Relaxed structures: Pd2NiGe2Si

Biaxial strain was applied to Pd2NiGe2Si in the (001) plane. Positive strain is tensile. Indices refer to the conventional cell of the ordered crystal (P-4m2). The atoms and the rest of the lattice relaxed, so that the only stress is the imposed one.

Pd2NiGe2Si (P-4m2), -1.2% biaxial strain in the (001) plane, relaxed in PBEsol (VASP):
{"group": "P-4m2", "cell": {"a": 3.306, "c": 7.846}, "sites": [["Ge", "2g", 0, 0.5, 0.6134], ["Ni", "1b", 0.5, 0.5, 0], ["Pd", "2g", 0, 0.5, 0.2595], ["Si", "1a", 0, 0, 0]]}

Pd2NiGe2Si (P-4m2), -2.4% biaxial strain in the (001) plane, relaxed in PBEsol (VASP):
{"group": "P-4m2", "cell": {"a": 3.266, "c": 7.958}, "sites": [["Ge", "2g", 0, 0.5, 0.6113], ["Ni", "1b", 0.5, 0.5, 0], ["Pd", "2g", 0, 0.5, 0.2583], ["Si", "1a", 0, 0, 0]]}

Pd2NiGe2Si (P-4m2), -3.6% biaxial strain in the (001) plane, relaxed in PBEsol (VASP):
{"group": "P-4m2", "cell": {"a": 3.226, "c": 8.075}, "sites": [["Ge", "2g", 0, 0.5, 0.6094], ["Ni", "1b", 0.5, 0.5, 0], ["Pd", "2g", 0, 0.5, 0.2568], ["Si", "1a", 0, 0, 0]]}

Pd2NiGe2Si (P-4m2), -3.6% biaxial strain in the (001) plane, other dimensions held, relaxed in PBEsol (VASP):
{"group": "P-4m2", "cell": {"a": 3.226, "c": 7.745}, "sites": [["Ge", "2g", 0, 0.5, 0.6101], ["Ni", "1b", 0.5, 0.5, 0], ["Pd", "2g", 0, 0.5, 0.2595], ["Si", "1a", 0, 0, 0]]}
